Relaxed structures: Pd4Cu3Sn2

Biaxial strain was applied to Pd4Cu3Sn2 in the (100) plane. Positive strain is tensile. Indices refer to the conventional cell of the ordered crystal (C2/m). The atoms and the rest of the lattice relaxed, so that the only stress is the imposed one.

Pd4Cu3Sn2 (C2/m), relaxed in r2SCAN+D3(BJ)-ATM:
{"group": "C2/m", "cell": {"a": 8.238, "b": 4.063, "c": 8.176, "beta": 102.59}, "sites": [["Cu", "2a", 0, 0, 0], ["Cu", "4i", 0.1555, 0.5, 0.5481], ["Pd", "4i", 0.0125, 0, 0.3324], ["Pd", "4i", 0.1633, 0.5, 0.8911], ["Sn", "4i", 0.1783, 0.5, 0.2297]]}

Pd4Cu3Sn2 (C2/m), relaxed in HISS:
{"group": "C2/m", "cell": {"a": 8.156, "b": 4.113, "c": 8.196, "beta": 100.44}, "sites": [["Cu", "2a", 0, 0, 0], ["Cu", "4i", 0.1574, 0.5, 0.549], ["Pd", "4i", 0.0103, 0, 0.329], ["Pd", "4i", 0.165, 0.5, 0.8908], ["Sn", "4i", 0.1764, 0.5, 0.2277]]}

Pd4Cu3Sn2 (C2/m), -2% biaxial strain in the (100) plane, relaxed in r2SCAN:
{"group": "C2/m", "cell": {"a": 8.478, "b": 3.995, "c": 8.034, "beta": 103.56}, "sites": [["Cu", "2a", 0, 0, 0], ["Cu", "4i", 0.154, 0.5, 0.5495], ["Pd", "4i", 0.015, 0, 0.3327], ["Pd", "4i", 0.1607, 0.5, 0.8905], ["Sn", "4i", 0.1821, 0.5, 0.2315]]}

Pd4Cu3Sn2 (C2/m), -2% biaxial strain in the (100) plane, relaxed in PBEsol:
{"group": "C2/m", "cell": {"a": 8.466, "b": 3.946, "c": 8.003, "beta": 103.83}, "sites": [["Cu", "2a", 0, 0, 0], ["Cu", "4i", 0.1545, 0.5, 0.5494], ["Pd", "4i", 0.0132, 0, 0.3328], ["Pd", "4i", 0.1615, 0.5, 0.8905], ["Sn", "4i", 0.1806, 0.5, 0.2311]]}

Pd4Cu3Sn2 (C2/m), -2% biaxial strain in the (100) plane, relaxed in r2SCAN+D3(BJ)-ATM:
{"group": "C2/m", "cell": {"a": 8.456, "b": 3.981, "c": 8.011, "beta": 103.68}, "sites": [["Cu", "2a", 0, 0, 0], ["Cu", "4i", 0.1542, 0.5, 0.5495], ["Pd", "4i", 0.0151, 0, 0.3329], ["Pd", "4i", 0.1606, 0.5, 0.8904], ["Sn", "4i", 0.1821, 0.5, 0.2315]]}

Pd4Cu3Sn2 (C2/m), -2% biaxial strain in the (100) plane, relaxed in HISS:
{"group": "C2/m", "cell": {"a": 8.331, "b": 4.031, "c": 8.026, "beta": 101.24}, "sites": [["Cu", "2a", 0, 0, 0], ["Cu", "4i", 0.1563, 0.5, 0.55], ["Pd", "4i", 0.0129, 0, 0.3297], ["Pd", "4i", 0.1629, 0.5, 0.8905], ["Sn", "4i", 0.18, 0.5, 0.2295]]}

Pd4Cu3Sn2 (C2/m), -2% biaxial strain in the (100) plane, relaxed in HSE06:
{"group": "C2/m", "cell": {"a": 8.393, "b": 4.025, "c": 8.054, "beta": 101.82}, "sites": [["Cu", "2a", 0, 0, 0], ["Cu", "4i", 0.1558, 0.5, 0.5497], ["Pd", "4i", 0.0127, 0, 0.3302], ["Pd", "4i", 0.163, 0.5, 0.8904], ["Sn", "4i", 0.1798, 0.5, 0.2296]]}

Pd4Cu3Sn2 (C2/m), -1% biaxial strain in the (100) plane, relaxed in r2SCAN:
{"group": "C2/m", "cell": {"a": 8.366, "b": 4.036, "c": 8.117, "beta": 103.09}, "sites": [["Cu", "2a", 0, 0, 0], ["Cu", "4i", 0.1547, 0.5, 0.5488], ["Pd", "4i", 0.0137, 0, 0.3325], ["Pd", "4i", 0.1621, 0.5, 0.8908], ["Sn", "4i", 0.1801, 0.5, 0.2305]]}

Pd4Cu3Sn2 (C2/m), -1% biaxial strain in the (100) plane, relaxed in PBEsol:
{"group": "C2/m", "cell": {"a": 8.369, "b": 3.986, "c": 8.084, "beta": 103.73}, "sites": [["Cu", "2a", 0, 0, 0], ["Cu", "4i", 0.1548, 0.5, 0.5487], ["Pd", "4i", 0.0125, 0, 0.3328], ["Pd", "4i", 0.1628, 0.5, 0.8907], ["Sn", "4i", 0.179, 0.5, 0.2303]]}

Pd4Cu3Sn2 (C2/m), -1% biaxial strain in the (100) plane, relaxed in r2SCAN+D3(BJ)-ATM:
{"group": "C2/m", "cell": {"a": 8.341, "b": 4.022, "c": 8.093, "beta": 103.1}, "sites": [["Cu", "2a", 0, 0, 0], ["Cu", "4i", 0.155, 0.5, 0.5489], ["Pd", "4i", 0.0136, 0, 0.3327], ["Pd", "4i", 0.1621, 0.5, 0.8907], ["Sn", "4i", 0.18, 0.5, 0.2305]]}

Pd4Cu3Sn2 (C2/m), -1% biaxial strain in the (100) plane, relaxed in HISS:
{"group": "C2/m", "cell": {"a": 8.249, "b": 4.072, "c": 8.11, "beta": 101.11}, "sites": [["Cu", "2a", 0, 0, 0], ["Cu", "4i", 0.1567, 0.5, 0.5495], ["Pd", "4i", 0.0118, 0, 0.3294], ["Pd", "4i", 0.1639, 0.5, 0.8905], ["Sn", "4i", 0.1783, 0.5, 0.2286]]}

Pd4Cu3Sn2 (C2/m), -1% biaxial strain in the (100) plane, relaxed in HSE06:
{"group": "C2/m", "cell": {"a": 8.295, "b": 4.066, "c": 8.138, "beta": 101.49}, "sites": [["Cu", "2a", 0, 0, 0], ["Cu", "4i", 0.1564, 0.5, 0.5492], ["Pd", "4i", 0.0113, 0, 0.33], ["Pd", "4i", 0.1641, 0.5, 0.8906], ["Sn", "4i", 0.1778, 0.5, 0.2286]]}

Pd4Cu3Sn2 (C2/m), +1% biaxial strain in the (100) plane, relaxed in r2SCAN:
{"group": "C2/m", "cell": {"a": 8.185, "b": 4.118, "c": 8.282, "beta": 102.3}, "sites": [["Cu", "2a", 0, 0, 0], ["Cu", "4i", 0.1556, 0.5, 0.5474], ["Pd", "4i", 0.0119, 0, 0.3322], ["Pd", "4i", 0.1644, 0.5, 0.8915], ["Sn", "4i", 0.1771, 0.5, 0.229]]}

Pd4Cu3Sn2 (C2/m), +1% biaxial strain in the (100) plane, relaxed in PBEsol:
{"group": "C2/m", "cell": {"a": 8.175, "b": 4.067, "c": 8.248, "beta": 102.76}, "sites": [["Cu", "2a", 0, 0, 0], ["Cu", "4i", 0.1558, 0.5, 0.5473], ["Pd", "4i", 0.0108, 0, 0.3327], ["Pd", "4i", 0.1648, 0.5, 0.8915], ["Sn", "4i", 0.1762, 0.5, 0.2288]]}

Pd4Cu3Sn2 (C2/m), +1% biaxial strain in the (100) plane, relaxed in r2SCAN+D3(BJ)-ATM:
{"group": "C2/m", "cell": {"a": 8.162, "b": 4.103, "c": 8.258, "beta": 102.39}, "sites": [["Cu", "2a", 0, 0, 0], ["Cu", "4i", 0.1557, 0.5, 0.5475], ["Pd", "4i", 0.012, 0, 0.3324], ["Pd", "4i", 0.1643, 0.5, 0.8913], ["Sn", "4i", 0.1772, 0.5, 0.2291]]}

Pd4Cu3Sn2 (C2/m), +1% biaxial strain in the (100) plane, relaxed in HISS:
{"group": "C2/m", "cell": {"a": 8.074, "b": 4.154, "c": 8.281, "beta": 99.91}, "sites": [["Cu", "2a", 0, 0, 0], ["Cu", "4i", 0.158, 0.5, 0.5485], ["Pd", "4i", 0.009, 0, 0.3286], ["Pd", "4i", 0.166, 0.5, 0.8909], ["Sn", "4i", 0.1747, 0.5, 0.2269]]}

Pd4Cu3Sn2 (C2/m), +1% biaxial strain in the (100) plane, relaxed in HSE06:
{"group": "C2/m", "cell": {"a": 8.141, "b": 4.148, "c": 8.306, "beta": 100.91}, "sites": [["Cu", "2a", 0, 0, 0], ["Cu", "4i", 0.1571, 0.5, 0.5482], ["Pd", "4i", 0.0097, 0, 0.3295], ["Pd", "4i", 0.1658, 0.5, 0.891], ["Sn", "4i", 0.1752, 0.5, 0.2271]]}

Pd4Cu3Sn2 (C2/m), +2% biaxial strain in the (100) plane, relaxed in r2SCAN:
{"group": "C2/m", "cell": {"a": 8.119, "b": 4.158, "c": 8.364, "beta": 102.16}, "sites": [["Cu", "2a", 0, 0, 0], ["Cu", "4i", 0.1558, 0.5, 0.5466], ["Pd", "4i", 0.0116, 0, 0.3322], ["Pd", "4i", 0.1652, 0.5, 0.8918], ["Sn", "4i", 0.1762, 0.5, 0.2284]]}

Pd4Cu3Sn2 (C2/m), +2% biaxial strain in the (100) plane, relaxed in PBEsol:
{"group": "C2/m", "cell": {"a": 8.094, "b": 4.107, "c": 8.331, "beta": 102.31}, "sites": [["Cu", "2a", 0, 0, 0], ["Cu", "4i", 0.1562, 0.5, 0.5464], ["Pd", "4i", 0.0102, 0, 0.3326], ["Pd", "4i", 0.1656, 0.5, 0.8919], ["Sn", "4i", 0.1751, 0.5, 0.2281]]}

Pd4Cu3Sn2 (C2/m), +2% biaxial strain in the (100) plane, relaxed in r2SCAN+D3(BJ)-ATM:
{"group": "C2/m", "cell": {"a": 8.095, "b": 4.144, "c": 8.34, "beta": 102.19}, "sites": [["Cu", "2a", 0, 0, 0], ["Cu", "4i", 0.1559, 0.5, 0.5467], ["Pd", "4i", 0.0116, 0, 0.3324], ["Pd", "4i", 0.1651, 0.5, 0.8916], ["Sn", "4i", 0.1761, 0.5, 0.2285]]}

Pd4Cu3Sn2 (C2/m), +2% biaxial strain in the (100) plane, relaxed in HISS:
{"group": "C2/m", "cell": {"a": 7.996, "b": 4.195, "c": 8.366, "beta": 99.39}, "sites": [["Cu", "2a", 0, 0, 0], ["Cu", "4i", 0.1586, 0.5, 0.548], ["Pd", "4i", 0.0079, 0, 0.3282], ["Pd", "4i", 0.1668, 0.5, 0.8911], ["Sn", "4i", 0.1733, 0.5, 0.226]]}

Pd4Cu3Sn2 (C2/m), +2% biaxial strain in the (100) plane, relaxed in HSE06:
{"group": "C2/m", "cell": {"a": 8.046, "b": 4.189, "c": 8.393, "beta": 100.02}, "sites": [["Cu", "2a", 0, 0, 0], ["Cu", "4i", 0.158, 0.5, 0.5474], ["Pd", "4i", 0.0081, 0, 0.329], ["Pd", "4i", 0.1668, 0.5, 0.8913], ["Sn", "4i", 0.1734, 0.5, 0.2262]]}

Pd4Cu3Sn2 (C2/m), +2% biaxial strain in the (100) plane, other dimensions held, relaxed in r2SCAN:
{"group": "C2/m", "cell": {"a": 8.272, "b": 4.158, "c": 8.364, "beta": 102.79}, "sites": [["Cu", "2a", 0, 0, 0], ["Cu", "4i", 0.155, 0.5, 0.547], ["Pd", "4i", 0.0126, 0, 0.3318], ["Pd", "4i", 0.1647, 0.5, 0.8914], ["Sn", "4i", 0.1775, 0.5, 0.2287]]}

Pd4Cu3Sn2 (C2/m), +2% biaxial strain in the (100) plane, other dimensions held, relaxed in PBEsol:
{"group": "C2/m", "cell": {"a": 8.286, "b": 4.107, "c": 8.33, "beta": 103.71}, "sites": [["Cu", "2a", 0, 0, 0], ["Cu", "4i", 0.1548, 0.5, 0.5471], ["Pd", "4i", 0.0118, 0, 0.3324], ["Pd", "4i", 0.1651, 0.5, 0.8912], ["Sn", "4i", 0.1768, 0.5, 0.2286]]}

Pd4Cu3Sn2 (C2/m), +2% biaxial strain in the (100) plane, other dimensions held, relaxed in r2SCAN+D3(BJ)-ATM:
{"group": "C2/m", "cell": {"a": 8.246, "b": 4.144, "c": 8.339, "beta": 102.85}, "sites": [["Cu", "2a", 0, 0, 0], ["Cu", "4i", 0.1551, 0.5, 0.5471], ["Pd", "4i", 0.0126, 0, 0.332], ["Pd", "4i", 0.1646, 0.5, 0.8913], ["Sn", "4i", 0.1775, 0.5, 0.2288]]}

Pd4Cu3Sn2 (C2/m), +2% biaxial strain in the (100) plane, other dimensions held, relaxed in HISS:
{"group": "C2/m", "cell": {"a": 8.165, "b": 4.195, "c": 8.359, "beta": 100.71}, "sites": [["Cu", "2a", 0, 0, 0], ["Cu", "4i", 0.1571, 0.5, 0.5485], ["Pd", "4i", 0.0103, 0, 0.3279], ["Pd", "4i", 0.1661, 0.5, 0.8906], ["Sn", "4i", 0.1756, 0.5, 0.2264]]}

Pd4Cu3Sn2 (C2/m), +2% biaxial strain in the (100) plane, other dimensions held, relaxed in HSE06:
{"group": "C2/m", "cell": {"a": 8.228, "b": 4.189, "c": 8.386, "beta": 101.6}, "sites": [["Cu", "2a", 0, 0, 0], ["Cu", "4i", 0.1564, 0.5, 0.548], ["Pd", "4i", 0.0107, 0, 0.3288], ["Pd", "4i", 0.1661, 0.5, 0.8908], ["Sn", "4i", 0.1759, 0.5, 0.2267]]}
